Relaxed structures: MgCdZn2O4

In MgCdZn2O4, one O atom in 16 (next to 4 Zn) was replaced by N or F. All runs used one cell of 32 atoms, in which the atoms and the lattice relaxed.

MgCdZn2O4 (P3m1), relaxed in PBE (VASP):
{"group": "P3m1", "cell": {"a": 3.362, "c": 10.97}, "sites": [["Cd", "1b", "1/3", "2/3", 0.0044], ["Mg", "1c", "2/3", "1/3", 0.7349], ["O", "1b", "1/3", "2/3", 0.2091], ["O", "1b", "1/3", "2/3", 0.6837], ["O", "1c", "2/3", "1/3", 0.4468], ["O", "1c", "2/3", "1/3", 0.9148], ["Zn", "1b", "1/3", "2/3", 0.5024], ["Zn", "1c", "2/3", "1/3", 0.2644]]}

N substituting for O (next to 4 Zn) in MgCdZn2O4 (P3m1), 1 in 16, spin-polarized, relaxed in PBE (VASP):
{"group": "P3m1", "cell": {"a": 6.706, "c": 11.017}, "sites": [["Cd", "1b", "1/3", "2/3", 0.0072], ["Cd", "3d", 0.3327, 0.1664, 0.0037], ["Mg", "1a", 0, 0, 0.7336], ["Mg", "3d", 0.0007, 0.5004, 0.7357], ["N", "1a", 0, 0, 0.4467], ["O", "1a", 0, 0, 0.9128], ["O", "1b", "1/3", "2/3", 0.2108], ["O", "1b", "1/3", "2/3", 0.6823], ["O", "3d", 0.0019, 0.5009, 0.9147], ["O", "3d", 0.3339, 0.167, 0.2066], ["O", "3d", 0.3354, 0.1677, 0.6842], ["O", "3d", 0.501, 0.0019, 0.4469], ["Zn", "1a", 0, 0, 0.2691], ["Zn", "1b", "1/3", "2/3", 0.5017], ["Zn", "3d", 0.327, 0.1635, 0.5033], ["Zn", "3d", 0.5011, 0.0021, 0.2643]]}

F substituting for O (next to 4 Zn) in MgCdZn2O4 (P3m1), 1 in 16, relaxed in PBE (VASP):
{"group": "P3m1", "cell": {"a": 6.754, "c": 11.059}, "sites": [["Cd", "1b", "1/3", "2/3", 0.0053], ["Cd", "3d", 0.3339, 0.167, 0.0042], ["F", "1a", 0, 0, 0.4493], ["Mg", "1a", 0, 0, 0.7364], ["Mg", "3d", 0.0021, 0.501, 0.738], ["O", "1a", 0, 0, 0.9139], ["O", "1b", "1/3", "2/3", 0.2107], ["O", "1b", "1/3", "2/3", 0.6838], ["O", "3d", 0.0002, 0.5001, 0.9147], ["O", "3d", 0.0021, 0.5011, 0.446], ["O", "3d", 0.3332, 0.1666, 0.6825], ["O", "3d", 0.3335, 0.1667, 0.2124], ["Zn", "1a", 0, 0, 0.2431], ["Zn", "1b", "1/3", "2/3", 0.5042], ["Zn", "3d", 0.0021, 0.5011, 0.2613], ["Zn", "3d", 0.3617, 0.1808, 0.5061]]}
